Trigonal LaTiAs2 from first principles

This crystal was derived from LaHfAs2 (R-3m) by replacing Hf by Ti.

Our DFT code relaxed the cell in r2SCAN, with our DFT code's soft PAW datasets, plane waves to 500 eV, Gaussian smearing of 0.1 eV. A copy was also relaxed with the hybrid HSE06 (our DFT code).

Computing times, on virtual CPUs of a shared AMD EPYC server
Method | k-points | One run
r2SCAN (our DFT code) | 11×11×11 | 58 s on 1 CPU
rMS-RPBEl (VASP) | 11×11×11 | not given
HSE06 (our DFT code) | 9×9×9 | 49 s on 6 CPUs
One run is the wall time to compute the 4-atom cell from scratch, at fixed geometry with those k-points, plus any analysis of its bands, orbitals and charges, which differs between methods.

The plasma energy is the unscreened one, from the bands' slopes on the Fermi surface, which was sampled on a fine grid of its own, and not on the k-mesh. It is not the plasmon's energy, which is shifted by transitions between bands. Among metals that have been measured, Drude fits to optical data mostly come within 10% of such values for simple and noble metals. They are up to about 40% lower for transition metals and their compounds, and lower still for strongly correlated ones. The mean over directions is a root mean square. The resistivity is only the part that phonons cause in a perfect, ordered crystal, by the Boltzmann equation with harmonic phonons and no thermal expansion. In tests, half of 74 compounds measured 1.1 to 2 times r2SCAN's value, or 1.2 to 2.1 times PBEsol's, in part from their defects. A quarter measured more, carbides often several times as much, and a few about a third less than was computed. The mean over directions is the inverse of the mean conductivity, and is near a polycrystal's value. HSE06 tends to make a metal's bands too wide and its moments too large, so a GGA is often nearer to measurement.

Property | r2SCAN | HSE06
Formation energy (eV/atom) | −1.334 | −1.306
Volume per atom (Å³) | 22.63 | 22.26
Resistivity from phonons at 300 K (mean over directions), in μΩ cm | 36.2 | n/a
Drude plasma energy (mean over directions), in eV | 3.56 | n/a

It has no band gap in r2SCAN, and the states at the Fermi level are mainly Ti d. It has none in HSE06 either.

At 0 K, r2SCAN finds no imaginary vibration in a supercell of 256 atoms.

Trigonal, R-3m (No. 166, hexagonal axes), with a = 3.980 Å, c = 19.798 Å
As 6c (0, 0, 0.2352)
La 3a (0, 0, 0)
Ti 3b (0, 0, 1/2)